Relaxed structures: PbZrO3

One point defect at a time was put into PbZrO3: O vacancy (next to 3 Zr); O interstitial. The perfect cell has 40 atoms. Its lattice was held, and the atoms relaxed.

PbZrO3 (P21/c), relaxed in HSE06:
{"group": "P2_1/c", "cell": {"a": 7.152, "b": 5.553, "c": 7.65, "beta": 98.43}, "sites": [["O", "4e", 0.1528, 0.6428, 0.5723], ["O", "4e", 0.3175, 0.0759, 0.4567], ["O", "4e", 0.4577, 0.5822, 0.3315], ["Pb", "4e", 0.1091, 0.2396, 0.1395], ["Zr", "4e", 0.4224, 0.7429, 0.0788]]}

A neutral O vacancy (next to 3 Zr) in PbZrO3 (P21/c), 40-atom cell, relaxed in HSE06:
39
Lattice="-7.1523 5.5526 0.0318 7.1523 5.5526 -0.0318 1.0882 -5.5526 -7.5721" pbc="T T T"
O 2.272 0.652 -7.231
O -1.216 2.277 -7.154
O -1.27 -3.047 -7.053
Zr -3.245 1.391 -6.974
Zr 4.072 1.481 -6.876
O -5.092 0.776 -6.812
Pb 1.701 -1.388 -6.587
Pb 1.717 4.203 -6.519
O 4.923 -0.42 -6.375
O -2.44 -0.454 -6.262
O -3.236 2.412 -5.072
O 3.958 2.356 -5.045
Pb -0.024 1.442 -4.915
Pb 7.118 1.504 -4.89
O -0.465 3.548 -4.362
Zr 4.76 4.232 -4.369
Zr -2.354 4.27 -4.379
O -0.481 -1.951 -4.246
O 2.923 -0.358 -4.187
O 2.895 5.149 -3.937
O -1.742 0.529 -3.616
O -1.744 5.999 -3.441
Zr -3.699 1.459 -3.322
O 1.59 2.002 -3.278
Zr 3.476 1.353 -3.174
O 1.547 7.554 -3.146
Pb 1.106 4.037 -2.675
Pb -6.018 4.176 -2.631
O 4.293 3.217 -2.497
O -2.875 3.275 -2.499
Pb -1.205 1.197 -1.245
O -3.776 6.006 -1.241
Pb -0.516 6.864 -1.111
O 6.305 4.477 -0.691
Zr -2.951 4.156 -0.559
Zr 4.346 3.959 -0.545
O -1.039 4.793 -0.536
O 2.37 3.207 -0.352
O 2.326 8.704 -0.355

A neutral O vacancy (next to 3 Zr) in PbZrO3 (P21/c), 40-atom cell, relaxed in PBEsol:
39
Lattice="-7.0334 5.5486 0.0064 7.0334 5.5486 -0.0064 1.0433 -5.5486 -7.5387" pbc="T T T"
O 2.163 0.701 -7.121
O -1.232 2.279 -7.116
O -1.223 -3.02 -7.021
Zr -3.25 1.401 -6.957
O -5.138 0.831 -6.78
Zr 3.994 1.469 -6.843
Pb 1.609 -1.385 -6.494
O 4.83 -0.427 -6.352
Pb 1.677 4.187 -6.425
O -2.476 -0.459 -6.256
O -3.227 2.403 -5.056
O 3.889 2.354 -5.012
Pb -0.006 1.412 -4.932
Pb 7.009 1.486 -4.875
O -0.408 3.586 -4.445
Zr -2.321 4.254 -4.385
O -0.43 -1.896 -4.29
Zr 4.677 4.229 -4.341
O 2.846 -0.345 -4.199
O 2.799 5.142 -3.908
O -1.715 0.526 -3.588
O -1.708 5.964 -3.412
Zr -3.661 1.449 -3.295
Zr 3.404 1.349 -3.155
O 1.501 1.957 -3.224
O 1.457 7.504 -3.045
Pb 1.028 4.038 -2.615
Pb -5.941 4.198 -2.589
O 4.225 3.212 -2.488
O -2.81 3.267 -2.508
Pb -1.114 1.221 -1.221
O -3.742 6.003 -1.248
Pb -0.479 6.897 -1.148
O 6.258 4.425 -0.714
Zr -2.897 4.162 -0.584
O -0.983 4.77 -0.585
Zr 4.28 3.956 -0.541
O 2.303 3.205 -0.362
O 2.287 8.663 -0.379

A neutral O vacancy (next to 3 Zr) in PbZrO3 (P21/c), 40-atom cell, relaxed in r2SCAN:
39
Lattice="-7.1167 5.5692 0.0258 7.1167 5.5692 -0.0258 1.0765 -5.5692 -7.5813" pbc="T T T"
O 2.233 0.671 -7.206
O -1.213 2.288 -7.159
O -1.245 -3.043 -7.059
Zr -3.253 1.402 -6.988
Zr 4.051 1.479 -6.888
O -5.115 0.79 -6.822
Pb 1.667 -1.391 -6.566
Pb 1.702 4.204 -6.5
O 4.902 -0.424 -6.385
O -2.449 -0.454 -6.275
O -3.236 2.413 -5.08
O 3.938 2.363 -5.052
Pb -0.011 1.429 -4.936
Pb 7.094 1.493 -4.899
O -0.445 3.563 -4.404
Zr 4.741 4.244 -4.377
Zr -2.341 4.277 -4.393
O -0.459 -1.948 -4.275
O 2.895 -0.351 -4.21
O 2.858 5.163 -3.945
O -1.725 0.526 -3.609
O -1.724 6.005 -3.439
Zr -3.689 1.457 -3.316
O 1.557 1.998 -3.264
Zr 3.451 1.357 -3.18
O 1.514 7.56 -3.109
Pb 1.074 4.055 -2.658
Pb -6.003 4.199 -2.613
O 4.273 3.228 -2.503
O -2.853 3.286 -2.507
Pb -1.163 1.215 -1.236
O -3.766 6.028 -1.248
Pb -0.5 6.906 -1.129
O 6.303 4.472 -0.715
Zr 4.33 3.974 -0.55
Zr -2.931 4.174 -0.569
O -1.017 4.807 -0.558
O 2.343 3.22 -0.36
O 2.307 8.721 -0.366

A neutral O vacancy (next to 3 Zr) in PbZrO3 (P21/c), 40-atom cell, relaxed in r2SCAN+rVV10:
39
Lattice="-7.0654 5.5424 0.028 7.0654 5.5424 -0.028 1.0712 -5.5424 -7.5489" pbc="T T T"
O 2.212 0.667 -7.172
O -1.212 2.287 -7.113
O -1.213 -3.018 -7.01
Zr -3.238 1.405 -6.955
Zr 4.027 1.466 -6.873
O -5.109 0.79 -6.799
Pb 1.639 -1.39 -6.515
Pb 1.689 4.169 -6.452
O 4.889 -0.417 -6.359
O -2.429 -0.443 -6.248
O -3.233 2.399 -5.05
O 3.899 2.354 -5.037
Pb 0.002 1.404 -4.929
Pb 7.059 1.465 -4.887
O -0.422 3.546 -4.41
Zr -2.319 4.246 -4.376
Zr 4.717 4.219 -4.364
O -0.435 -1.944 -4.264
O 2.867 -0.346 -4.223
O 2.826 5.135 -3.949
O -1.701 0.522 -3.579
O -1.704 5.97 -3.41
Zr -3.666 1.439 -3.277
Zr 3.419 1.351 -3.176
O 1.519 1.973 -3.226
O 1.488 7.504 -3.054
Pb 1.055 4.046 -2.631
Pb -5.959 4.189 -2.58
O 4.242 3.213 -2.5
O -2.825 3.27 -2.495
Pb -1.11 1.232 -1.217
O -3.747 6.003 -1.243
Pb -0.491 6.889 -1.144
O 6.273 4.446 -0.735
Zr 4.3 3.969 -0.556
Zr -2.904 4.163 -0.567
O -0.992 4.78 -0.579
O 2.311 3.216 -0.367
O 2.287 8.679 -0.379

A neutral O interstitial in PbZrO3 (P21/c), 40-atom cell, relaxed in HSE06:
41
Lattice="-7.1523 5.5526 0.0318 7.1523 5.5526 -0.0318 1.0882 -5.5526 -7.5721" pbc="T T T"
O -1.209 -3.162 -7.263
O 2.16 0.732 -7.287
Zr 4.114 1.354 -7.051
O -5.072 0.815 -6.996
Zr -3.159 1.41 -6.925
O -1.367 2.434 -6.866
Pb 1.595 4.19 -6.59
Pb 1.865 -1.335 -6.477
O -2.345 -0.465 -6.3
O 4.792 -0.484 -6.287
O 4.105 2.236 -5.102
Pb 6.992 1.391 -4.951
O -3.4 2.335 -4.984
Pb -0.081 1.391 -4.898
Zr -2.383 4.054 -4.419
Zr 4.723 4.172 -4.449
O -0.504 -2.043 -4.318
O -0.465 3.483 -4.262
O 3.043 -0.381 -4.207
O 2.837 5.131 -4.198
O -1.84 0.417 -3.487
O 1.618 1.894 -3.302
O -1.575 5.998 -3.274
Zr 3.522 1.284 -3.226
Zr -3.719 1.265 -3.116
O 1.289 7.219 -2.885
Pb 1.366 3.958 -2.7
O 4.083 3.275 -2.59
O -2.96 3.177 -2.502
Pb -6.283 3.942 -2.522
Pb -0.309 6.492 -1.43
O 3.492 5.935 -1.302
O -3.652 6.04 -1.236
O -0.676 8.462 -1.217
Pb -0.591 1.502 -1.04
Zr 4.415 3.952 -0.621
Zr -3.004 4.132 -0.621
O -0.954 4.692 -0.639
O 2.347 3.189 -0.351
O 5.99 5.134 -0.315
O 2.362 8.734 -0.33

A neutral O interstitial in PbZrO3 (P21/c), 40-atom cell, relaxed in PBEsol:
41
Lattice="-7.0334 5.5486 0.0064 7.0334 5.5486 -0.0064 1.0433 -5.5486 -7.5387" pbc="T T T"
O -1.218 -3.149 -7.224
O 2.041 0.748 -7.179
Zr 4.002 1.346 -7.003
O -5.075 0.915 -6.899
Zr -3.134 1.418 -6.884
O -1.383 2.507 -6.733
Pb 1.536 4.195 -6.522
Pb 1.752 -1.376 -6.372
O -2.344 -0.465 -6.295
O 4.781 -0.444 -6.259
O 3.986 2.24 -5.066
Pb 6.908 1.379 -4.969
O -3.416 2.346 -4.962
Pb -0.041 1.354 -4.889
Zr -2.307 4.036 -4.459
O -0.466 -2.013 -4.355
Zr 4.632 4.167 -4.428
O -0.388 3.493 -4.256
O 2.952 -0.396 -4.227
O 2.759 5.155 -4.208
O -1.787 0.412 -3.483
O -1.576 5.928 -3.303
Zr 3.452 1.254 -3.215
O 1.52 1.802 -3.173
Zr -3.669 1.281 -3.12
O 1.26 7.219 -2.878
O 3.948 3.281 -2.585
Pb 1.384 3.953 -2.63
O -2.897 3.179 -2.517
Pb -6.211 3.978 -2.492
Pb -0.306 6.445 -1.442
O 3.412 5.912 -1.282
O -3.562 6.062 -1.228
O -0.751 8.427 -1.208
Pb -0.546 1.57 -1.101
Zr 4.353 3.955 -0.613
Zr -2.965 4.128 -0.648
O -0.914 4.593 -0.644
O 5.979 5.115 -0.446
O 2.298 3.194 -0.335
O 2.275 8.722 -0.336

A neutral O interstitial in PbZrO3 (P21/c), 40-atom cell, relaxed in r2SCAN:
41
Lattice="-7.1167 5.5692 0.0258 7.1167 5.5692 -0.0258 1.0765 -5.5692 -7.5813" pbc="T T T"
O -1.202 -3.17 -7.262
O 2.113 0.748 -7.257
Zr 4.081 1.353 -7.052
O -5.068 0.832 -6.984
Zr -3.147 1.413 -6.931
O -1.349 2.446 -6.867
Pb 1.573 4.187 -6.585
Pb 1.824 -1.354 -6.466
O -2.335 -0.469 -6.31
O 4.769 -0.486 -6.293
O 4.058 2.245 -5.106
Pb 6.996 1.385 -4.97
O -3.39 2.343 -4.993
Pb -0.063 1.378 -4.911
Zr 4.703 4.179 -4.455
Zr -2.361 4.071 -4.431
O -0.482 -2.05 -4.345
O -0.439 3.498 -4.283
O 2.995 -0.388 -4.217
O 2.812 5.157 -4.217
O -1.809 0.409 -3.484
O 1.574 1.878 -3.26
O -1.575 6 -3.298
Zr 3.49 1.282 -3.232
Zr -3.703 1.272 -3.125
O 1.289 7.26 -2.895
Pb 1.356 3.981 -2.684
O 4.043 3.286 -2.598
O -2.94 3.19 -2.509
Pb -6.236 3.981 -2.531
Pb -0.323 6.521 -1.427
O 3.46 5.947 -1.301
O -3.621 6.062 -1.24
O -0.688 8.514 -1.222
Pb -0.569 1.521 -1.064
Zr 4.395 3.963 -0.626
Zr -2.989 4.14 -0.627
O -0.934 4.673 -0.65
O 2.323 3.196 -0.35
O 5.969 5.157 -0.33
O 2.33 8.757 -0.339

A neutral O interstitial in PbZrO3 (P21/c), 40-atom cell, relaxed in r2SCAN+rVV10:
41
Lattice="-7.0654 5.5424 0.028 7.0654 5.5424 -0.028 1.0712 -5.5424 -7.5489" pbc="T T T"
O -1.187 -3.154 -7.212
O 2.074 0.75 -7.2
Zr 4.041 1.344 -7.022
O -5.047 0.847 -6.926
Zr -3.126 1.41 -6.893
O -1.328 2.443 -6.808
Pb 1.558 4.158 -6.541
Pb 1.792 -1.366 -6.405
O -2.304 -0.464 -6.281
O 4.765 -0.473 -6.268
O 4.006 2.239 -5.088
Pb 6.971 1.364 -4.982
O -3.38 2.34 -4.967
Pb -0.041 1.35 -4.904
Zr -2.319 4.054 -4.415
Zr 4.677 4.157 -4.436
O -0.46 -2.043 -4.343
O -0.401 3.48 -4.277
O 2.954 -0.396 -4.223
O 2.785 5.141 -4.221
O -1.781 0.406 -3.456
O -1.57 5.951 -3.293
Zr 3.457 1.268 -3.225
O 1.539 1.847 -3.208
Zr -3.681 1.273 -3.114
O 1.28 7.232 -2.878
Pb 1.355 3.967 -2.658
O 3.994 3.272 -2.594
O -2.901 3.174 -2.498
Pb -6.194 3.987 -2.507
Pb -0.316 6.483 -1.429
O 3.422 5.908 -1.296
O -3.591 6.039 -1.231
O -0.705 8.468 -1.23
Pb -0.553 1.534 -1.083
O -0.914 4.632 -0.659
Zr 4.371 3.948 -0.626
Zr -2.961 4.121 -0.621
O 5.946 5.139 -0.355
O 2.299 8.715 -0.354
O 2.302 3.188 -0.346
